Relaxed structures: Sc4RhPdGa2

In Sc4RhPdGa2, one Sc atom in 16 (next to 4 Ga, 3 Pd and 1 Rh) was replaced by Y, Nb or W. All runs used one cell of 32 atoms, in which the atoms and the lattice relaxed.

Sc4RhPdGa2 (R-3m), relaxed in r2SCAN:
{"group": "R-3m", "cell": {"a": 4.673, "c": 22.881}, "sites": [["Ga", "6c", 0, 0, 0.2493], ["Pd", "3b", 0, 0, 0.5], ["Rh", "3a", 0, 0, 0], ["Sc", "6c", 0, 0, 0.1235], ["Sc", "6c", 0, 0, 0.3737]]}

Sc4RhPdGa2 (R-3m), relaxed in PBEsol:
{"group": "R-3m", "cell": {"a": 4.635, "c": 22.692}, "sites": [["Ga", "6c", 0, 0, 0.2492], ["Pd", "3b", 0, 0, 0.5], ["Rh", "3a", 0, 0, 0], ["Sc", "6c", 0, 0, 0.1234], ["Sc", "6c", 0, 0, 0.3736]]}

Sc4RhPdGa2 (R-3m), relaxed in HSE06:
{"group": "R-3m", "cell": {"a": 4.68, "c": 22.914}, "sites": [["Ga", "6c", 0, 0, 0.2492], ["Pd", "3b", 0, 0, 0.5], ["Rh", "3a", 0, 0, 0], ["Sc", "6c", 0, 0, 0.1233], ["Sc", "6c", 0, 0, 0.3736]]}

Y substituting for Sc (next to 4 Ga, 3 Pd and 1 Rh) in Sc4RhPdGa2 (R-3m), 1 in 16, relaxed in r2SCAN:
{"group": "R3m", "cell": {"a": 9.38, "c": 23.029}, "sites": [["Ga", "3a", 0, 0, 0.2572], ["Ga", "3a", 0, 0, 0.7573], ["Ga", "9b", 0.006, 0.503, 0.2473], ["Ga", "9b", 0.1678, 0.3356, 0.0805], ["Pd", "3a", 0, 0, 0.5094], ["Pd", "9b", 0.0263, 0.5131, 0.4984], ["Rh", "3a", 0, 0, 0.0021], ["Rh", "9b", 0.0116, 0.5058, 0.998], ["Sc", "3a", 0, 0, 0.3763], ["Sc", "3a", 0, 0, 0.6298], ["Sc", "3a", 0, 0, 0.8801], ["Sc", "9b", 0.0016, 0.5008, 0.8763], ["Sc", "9b", 0.0022, 0.5011, 0.6247], ["Sc", "9b", 0.004, 0.502, 0.1228], ["Sc", "9b", 0.0052, 0.5026, 0.3724], ["Y", "3a", 0, 0, 0.1269]]}

Y substituting for Sc (next to 4 Ga, 3 Pd and 1 Rh) in Sc4RhPdGa2 (R-3m), 1 in 16, relaxed in PBEsol:
{"group": "R3m", "cell": {"a": 9.297, "c": 22.845}, "sites": [["Ga", "3a", 0, 0, 0.2576], ["Ga", "3a", 0, 0, 0.7575], ["Ga", "9b", 0.0071, 0.5035, 0.2472], ["Ga", "9b", 0.1673, 0.3346, 0.0803], ["Pd", "3a", 0, 0, 0.51], ["Pd", "9b", 0.0253, 0.5126, 0.4982], ["Rh", "3a", 0, 0, 0.0031], ["Rh", "9b", 0.0117, 0.5059, 0.9977], ["Sc", "3a", 0, 0, 0.3766], ["Sc", "3a", 0, 0, 0.6301], ["Sc", "3a", 0, 0, 0.8804], ["Sc", "9b", 0.0025, 0.5013, 0.8761], ["Sc", "9b", 0.0027, 0.5013, 0.6247], ["Sc", "9b", 0.0046, 0.5023, 0.1227], ["Sc", "9b", 0.0052, 0.5026, 0.3723], ["Y", "3a", 0, 0, 0.1272]]}

Y substituting for Sc (next to 4 Ga, 3 Pd and 1 Rh) in Sc4RhPdGa2 (R-3m), 1 in 16, relaxed in HSE06:
{"group": "R3m", "cell": {"a": 9.393, "c": 23.085}, "sites": [["Ga", "3a", 0, 0, 0.2576], ["Ga", "3a", 0, 0, 0.7583], ["Ga", "9b", 0.0066, 0.5033, 0.2468], ["Ga", "9b", 0.1673, 0.3345, 0.0802], ["Pd", "3a", 0, 0, 0.5106], ["Pd", "9b", 0.0287, 0.5144, 0.4982], ["Rh", "3a", 0, 0, 0.0036], ["Rh", "9b", 0.014, 0.507, 0.9976], ["Sc", "3a", 0, 0, 0.3762], ["Sc", "3a", 0, 0, 0.63], ["Sc", "3a", 0, 0, 0.8807], ["Sc", "9b", 0.0017, 0.5009, 0.8765], ["Sc", "9b", 0.0022, 0.5011, 0.6247], ["Sc", "9b", 0.0038, 0.5019, 0.1225], ["Sc", "9b", 0.0057, 0.5029, 0.3722], ["Y", "3a", 0, 0, 0.1269]]}

Nb substituting for Sc (next to 4 Ga, 3 Pd and 1 Rh) in Sc4RhPdGa2 (R-3m), 1 in 16, relaxed in r2SCAN:
{"group": "R3m", "cell": {"a": 9.234, "c": 23.494}, "sites": [["Ga", "3a", 0, 0, 0.2601], ["Ga", "3a", 0, 0, 0.7603], ["Ga", "9b", 0.0131, 0.5066, 0.2471], ["Ga", "9b", 0.02, 0.51, 0.7504], ["Nb", "3a", 0, 0, 0.1308], ["Pd", "3a", 0, 0, 0.5173], ["Pd", "9b", 0.0165, 0.5083, 0.4881], ["Rh", "3a", 0, 0, 0.026], ["Rh", "9b", 0.0111, 0.5055, 0.991], ["Sc", "3a", 0, 0, 0.3764], ["Sc", "3a", 0, 0, 0.6308], ["Sc", "3a", 0, 0, 0.8766], ["Sc", "9b", 0.0124, 0.5062, 0.3709], ["Sc", "9b", 0.0125, 0.5063, 0.1236], ["Sc", "9b", 0.013, 0.5065, 0.6279], ["Sc", "9b", 0.0131, 0.5065, 0.8749]]}

Nb substituting for Sc (next to 4 Ga, 3 Pd and 1 Rh) in Sc4RhPdGa2 (R-3m), 1 in 16, relaxed in PBEsol:
{"group": "R3m", "cell": {"a": 9.175, "c": 23.153}, "sites": [["Ga", "3a", 0, 0, 0.2595], ["Ga", "3a", 0, 0, 0.7601], ["Ga", "9b", 0.0127, 0.5064, 0.2464], ["Ga", "9b", 0.0202, 0.5101, 0.7502], ["Nb", "3a", 0, 0, 0.1316], ["Pd", "3a", 0, 0, 0.5158], ["Pd", "9b", 0.0181, 0.5091, 0.4897], ["Rh", "3a", 0, 0, 0.0241], ["Rh", "9b", 0.011, 0.5055, 0.9924], ["Sc", "3a", 0, 0, 0.3768], ["Sc", "3a", 0, 0, 0.6308], ["Sc", "3a", 0, 0, 0.8776], ["Sc", "9b", 0.0112, 0.5056, 0.3709], ["Sc", "9b", 0.0117, 0.5059, 0.1228], ["Sc", "9b", 0.0119, 0.5059, 0.6272], ["Sc", "9b", 0.0124, 0.5062, 0.8749]]}

Nb substituting for Sc (next to 4 Ga, 3 Pd and 1 Rh) in Sc4RhPdGa2 (R-3m), 1 in 16, relaxed in HSE06:
{"group": "R3m", "cell": {"a": 9.229, "c": 23.736}, "sites": [["Ga", "3a", 0, 0, 0.2609], ["Ga", "3a", 0, 0, 0.7614], ["Ga", "9b", 0.0148, 0.5074, 0.2481], ["Ga", "9b", 0.0206, 0.5103, 0.7509], ["Nb", "3a", 0, 0, 0.1298], ["Pd", "3a", 0, 0, 0.5189], ["Pd", "9b", 0.0141, 0.5071, 0.4863], ["Rh", "3a", 0, 0, 0.0281], ["Rh", "9b", 0.0107, 0.5054, 0.9881], ["Sc", "3a", 0, 0, 0.3756], ["Sc", "3a", 0, 0, 0.6309], ["Sc", "3a", 0, 0, 0.876], ["Sc", "9b", 0.0136, 0.5068, 0.6289], ["Sc", "9b", 0.0136, 0.5068, 0.3708], ["Sc", "9b", 0.0137, 0.5068, 0.1247], ["Sc", "9b", 0.0141, 0.507, 0.8748]]}

W substituting for Sc (next to 4 Ga, 3 Pd and 1 Rh) in Sc4RhPdGa2 (R-3m), 1 in 16, relaxed in r2SCAN:
{"group": "R3m", "cell": {"a": 9.208, "c": 23.494}, "sites": [["Ga", "3a", 0, 0, 0.2602], ["Ga", "3a", 0, 0, 0.761], ["Ga", "9b", 0.014, 0.507, 0.2464], ["Ga", "9b", 0.0258, 0.5129, 0.752], ["Pd", "3a", 0, 0, 0.5176], ["Pd", "9b", 0.0164, 0.5082, 0.4871], ["Rh", "3a", 0, 0, 0.0283], ["Rh", "9b", 0.0108, 0.5054, 0.9901], ["Sc", "3a", 0, 0, 0.3766], ["Sc", "3a", 0, 0, 0.6305], ["Sc", "3a", 0, 0, 0.8767], ["Sc", "9b", 0.0126, 0.5063, 0.1234], ["Sc", "9b", 0.014, 0.507, 0.3704], ["Sc", "9b", 0.0149, 0.5075, 0.6287], ["Sc", "9b", 0.0174, 0.5087, 0.8741], ["W", "3a", 0, 0, 0.1326]]}

W substituting for Sc (next to 4 Ga, 3 Pd and 1 Rh) in Sc4RhPdGa2 (R-3m), 1 in 16, relaxed in PBEsol:
{"group": "R3m", "cell": {"a": 9.154, "c": 23.131}, "sites": [["Ga", "3a", 0, 0, 0.2594], ["Ga", "3a", 0, 0, 0.7607], ["Ga", "9b", 0.0134, 0.5067, 0.2456], ["Ga", "9b", 0.0264, 0.5132, 0.7518], ["Pd", "3a", 0, 0, 0.516], ["Pd", "9b", 0.0188, 0.5094, 0.4888], ["Rh", "3a", 0, 0, 0.0263], ["Rh", "9b", 0.0108, 0.5054, 0.9917], ["Sc", "3a", 0, 0, 0.3769], ["Sc", "3a", 0, 0, 0.6305], ["Sc", "3a", 0, 0, 0.8777], ["Sc", "9b", 0.0123, 0.5061, 0.1224], ["Sc", "9b", 0.0125, 0.5062, 0.3704], ["Sc", "9b", 0.0136, 0.5068, 0.628], ["Sc", "9b", 0.0163, 0.5082, 0.8741], ["W", "3a", 0, 0, 0.134]]}

W substituting for Sc (next to 4 Ga, 3 Pd and 1 Rh) in Sc4RhPdGa2 (R-3m), 1 in 16, relaxed in HSE06:
{"group": "R3m", "cell": {"a": 9.2, "c": 23.75}, "sites": [["Ga", "3a", 0, 0, 0.2615], ["Ga", "3a", 0, 0, 0.7621], ["Ga", "9b", 0.0155, 0.5078, 0.2474], ["Ga", "9b", 0.0253, 0.5126, 0.7523], ["Pd", "3a", 0, 0, 0.5191], ["Pd", "9b", 0.0136, 0.5068, 0.4852], ["Rh", "3a", 0, 0, 0.0297], ["Rh", "9b", 0.0107, 0.5054, 0.9877], ["Sc", "3a", 0, 0, 0.3761], ["Sc", "3a", 0, 0, 0.6306], ["Sc", "3a", 0, 0, 0.8762], ["Sc", "9b", 0.013, 0.5065, 0.1247], ["Sc", "9b", 0.0155, 0.5077, 0.6295], ["Sc", "9b", 0.0158, 0.5079, 0.3702], ["Sc", "9b", 0.0189, 0.5094, 0.8743], ["W", "3a", 0, 0, 0.1309]]}
